Relaxed structures: In2GaAlSb4

The amount of Mg in In2GaAlSb4 was varied, by putting it in place of one In atom in cells of 32 and 16 atoms. In each cell the atoms and the lattice relaxed.

Mg substituting for In in In2GaAlSb4 (P-42m), 12.5% Mg, relaxed in PBE (VASP):
{"group": "I222", "cell": {"a": 12.788, "b": 12.789, "c": 12.913}, "sites": [["Al", "8k", 0.0025, 0.2503, 0.2495], ["Ga", "8k", 0.2494, 0.4973, 0.2499], ["In", "2a", 0, 0, 0], ["In", "2c", 0, 0, 0.5], ["In", "2d", 0, 0.5, 0], ["In", "8k", 0.248, 0.2519, 0.4974], ["Mg", "2b", 0, 0.5, 0.5], ["Sb", "8k", 0.1218, 0.3778, 0.3668], ["Sb", "8k", 0.1243, 0.1262, 0.633], ["Sb", "8k", 0.1253, 0.3749, 0.8665], ["Sb", "8k", 0.1265, 0.1241, 0.1329]]}

Mg substituting for In in In2GaAlSb4 (P-42m), 25% Mg, relaxed in PBE (VASP):
{"group": "F222", "cell": {"a": 12.752, "b": 12.757, "c": 12.932}, "sites": [["Al", "8j", 0.0028, 0.25, 0.75], ["Ga", "8i", 0.25, 0.0032, 0.75], ["In", "4a", 0, 0, 0], ["In", "8h", 0.25, 0.25, 0.5054], ["Mg", "4b", 0, 0, 0.5], ["Sb", "16k", 0.1217, 0.1217, 0.6326], ["Sb", "16k", 0.1263, 0.126, 0.1333]]}
